Relaxed structures: Ba3Bi2P4

In Ba3Bi2P4, every P atom was replaced by As or Sb. Each began in the structure of Ba3Bi2P4, and the atoms and the lattice relaxed within its symmetry.

Ba3Bi2P4 (C2/c), unstable to distortion according to a learned potential, relaxed in PBEsol (VASP):
{"group": "C2/c", "cell": {"a": 13.944, "b": 12.145, "c": 6.66, "beta": 91.17}, "sites": [["Ba", "4e", 0, 0.1122, 0.25], ["Ba", "8f", 0.1197, 0.3725, 0.9668], ["Bi", "8f", 0.204, 0.1169, 0.5556], ["P", "8f", 0.1088, 0.3579, 0.4537], ["P", "8f", 0.1573, 0.1001, 0.9378]]}

Ba3Bi2As4 (C2/c), held on the lattice of Ba3Bi2P4, relaxed in PBEsol (VASP):
{"group": "C2/c", "cell": {"a": 13.944, "b": 12.145, "c": 6.66, "beta": 91.17}, "sites": [["As", "8f", 0.076, 0.3643, 0.3735], ["As", "8f", 0.1545, 0.0958, 0.9202], ["Ba", "4e", 0, 0.1111, 0.25], ["Ba", "8f", 0.1269, 0.3705, 0.894], ["Bi", "8f", 0.2182, 0.1163, 0.5458]]}
